Relaxed structures: Ti5Co3

In Ti5Co3, one Co atom in 12 (13-fold site) was replaced by Ni or Pd. All runs used one cell of 32 atoms, in which the atoms and the lattice relaxed.

Ni substituting for Co (13-fold site) in Ti5Co3 (P4/mmm), 1 in 12, spin-polarized, relaxed in r2SCAN:
{"group": "I4mm", "cell": {"a": 5.98, "c": 25.406}, "sites": [["Co", "2a", 0, 0, 0.1922], ["Co", "2a", 0, 0, 0.6915], ["Co", "2a", 0, 0, 0.8083], ["Co", "4b", 0, 0.5, 0.1918], ["Co", "4b", 0, 0.5, 0.3082], ["Co", "8c", 0.2499, 0.2499, 0.5002], ["Ni", "2a", 0, 0, 0.3067], ["Ti", "2a", 0, 0, 0.0587], ["Ti", "2a", 0, 0, 0.4416], ["Ti", "2a", 0, 0, 0.5591], ["Ti", "2a", 0, 0, 0.9412], ["Ti", "4b", 0, 0.5, 0.059], ["Ti", "4b", 0, 0.5, 0.4411], ["Ti", "8c", 0.2485, 0.2485, 0.7496], ["Ti", "8c", 0.249, 0.249, 0.869], ["Ti", "8c", 0.2497, 0.2497, 0.1314]]}

Ni substituting for Co (13-fold site) in Ti5Co3 (P4/mmm), 1 in 12, spin-polarized, relaxed in PBEsol:
{"group": "I4mm", "cell": {"a": 5.921, "c": 24.683}, "sites": [["Co", "2a", 0, 0, 0.1937], ["Co", "2a", 0, 0, 0.6929], ["Co", "2a", 0, 0, 0.8066], ["Co", "4b", 0, 0.5, 0.1931], ["Co", "4b", 0, 0.5, 0.3066], ["Co", "8c", 0.2497, 0.2497, 0.5002], ["Ni", "2a", 0, 0, 0.3067], ["Ti", "2a", 0, 0, 0.0593], ["Ti", "2a", 0, 0, 0.4409], ["Ti", "2a", 0, 0, 0.5598], ["Ti", "2a", 0, 0, 0.9407], ["Ti", "4b", 0, 0.5, 0.0597], ["Ti", "4b", 0, 0.5, 0.4405], ["Ti", "8c", 0.2488, 0.2488, 0.8683], ["Ti", "8c", 0.2488, 0.2488, 0.7497], ["Ti", "8c", 0.2496, 0.2496, 0.1317]]}

Pd substituting for Co (13-fold site) in Ti5Co3 (P4/mmm), 1 in 12, spin-polarized, relaxed in r2SCAN:
{"group": "I4mm", "cell": {"a": 6.005, "c": 25.477}, "sites": [["Co", "2a", 0, 0, 0.1916], ["Co", "2a", 0, 0, 0.6902], ["Co", "2a", 0, 0, 0.8079], ["Co", "4b", 0, 0.5, 0.1912], ["Co", "4b", 0, 0.5, 0.3082], ["Co", "8c", 0.2491, 0.2491, 0.5005], ["Pd", "2a", 0, 0, 0.3085], ["Ti", "2a", 0, 0, 0.0587], ["Ti", "2a", 0, 0, 0.4414], ["Ti", "2a", 0, 0, 0.5591], ["Ti", "2a", 0, 0, 0.9429], ["Ti", "4b", 0, 0.5, 0.0589], ["Ti", "4b", 0, 0.5, 0.4416], ["Ti", "8c", 0.2438, 0.2438, 0.8703], ["Ti", "8c", 0.2452, 0.2452, 0.7484], ["Ti", "8c", 0.2492, 0.2492, 0.1308]]}

Pd substituting for Co (13-fold site) in Ti5Co3 (P4/mmm), 1 in 12, spin-polarized, relaxed in PBEsol:
{"group": "I4mm", "cell": {"a": 5.945, "c": 24.759}, "sites": [["Co", "2a", 0, 0, 0.1924], ["Co", "2a", 0, 0, 0.6923], ["Co", "2a", 0, 0, 0.8057], ["Co", "4b", 0, 0.5, 0.1925], ["Co", "4b", 0, 0.5, 0.3061], ["Co", "8c", 0.2488, 0.2488, 0.5006], ["Pd", "2a", 0, 0, 0.3091], ["Ti", "2a", 0, 0, 0.0596], ["Ti", "2a", 0, 0, 0.4404], ["Ti", "2a", 0, 0, 0.5596], ["Ti", "2a", 0, 0, 0.9428], ["Ti", "4b", 0, 0.5, 0.0597], ["Ti", "4b", 0, 0.5, 0.4412], ["Ti", "8c", 0.2434, 0.2434, 0.8698], ["Ti", "8c", 0.2454, 0.2454, 0.7483], ["Ti", "8c", 0.2493, 0.2493, 0.1312]]}
